Relaxed structures: Pt7Al3

In Pt7Al3, every Pt atom was replaced by Ir or Au. Each began in the structure of Pt7Al3, and the atoms and the lattice relaxed within its symmetry.

Pt7Al3 (C2/m), relaxed in r2SCAN (VASP):
{"group": "C2/m", "cell": {"a": 13.785, "b": 4.061, "c": 5.422, "beta": 104.16}, "sites": [["Al", "2c", 0, 0, 0.5], ["Al", "4i", 0.1932, 0, 0.1503], ["Pt", "2a", 0, 0, 0], ["Pt", "4i", 0.0821, 0.5, 0.3567], ["Pt", "4i", 0.1235, 0.5, 0.8828], ["Pt", "4i", 0.2082, 0, 0.6374]]}

Au7Al3 (C2/m), relaxed in PBEsol (GPAW) (doubtful):
{"group": "C2/m", "cell": {"a": 13.999, "b": 4.26, "c": 5.64, "beta": 98.18}, "sites": [["Al", "2c", 0, 0, 0.5], ["Al", "4i", 0.1904, 0, 0.1408], ["Au", "2a", 0, 0, 0], ["Au", "4i", 0.0794, 0.5, 0.352], ["Au", "4i", 0.128, 0.5, 0.8806], ["Au", "4i", 0.2002, 0, 0.6127]]}

Ir7Al3 (C2/m), held on the lattice of Pt7Al3, relaxed in PBEsol (GPAW):
{"group": "C2/m", "cell": {"a": 13.773, "b": 4.035, "c": 5.411, "beta": 104.23}, "sites": [["Al", "2c", 0, 0, 0.5], ["Al", "4i", 0.192, 0, 0.1353], ["Ir", "2a", 0, 0, 0], ["Ir", "4i", 0.0855, 0.5, 0.3514], ["Ir", "4i", 0.1163, 0.5, 0.8662], ["Ir", "4i", 0.2115, 0, 0.6349]]}

Ir7Al3 (C2/m), held on the lattice of Pt7Al3, relaxed in r2SCAN (VASP):
{"group": "C2/m", "cell": {"a": 13.786, "b": 4.061, "c": 5.422, "beta": 104.16}, "sites": [["Al", "2c", 0, 0, 0.5], ["Al", "4i", 0.1923, 0, 0.1391], ["Ir", "2a", 0, 0, 0], ["Ir", "4i", 0.0837, 0.5, 0.357], ["Ir", "4i", 0.1182, 0.5, 0.8752], ["Ir", "4i", 0.2125, 0, 0.6392]]}
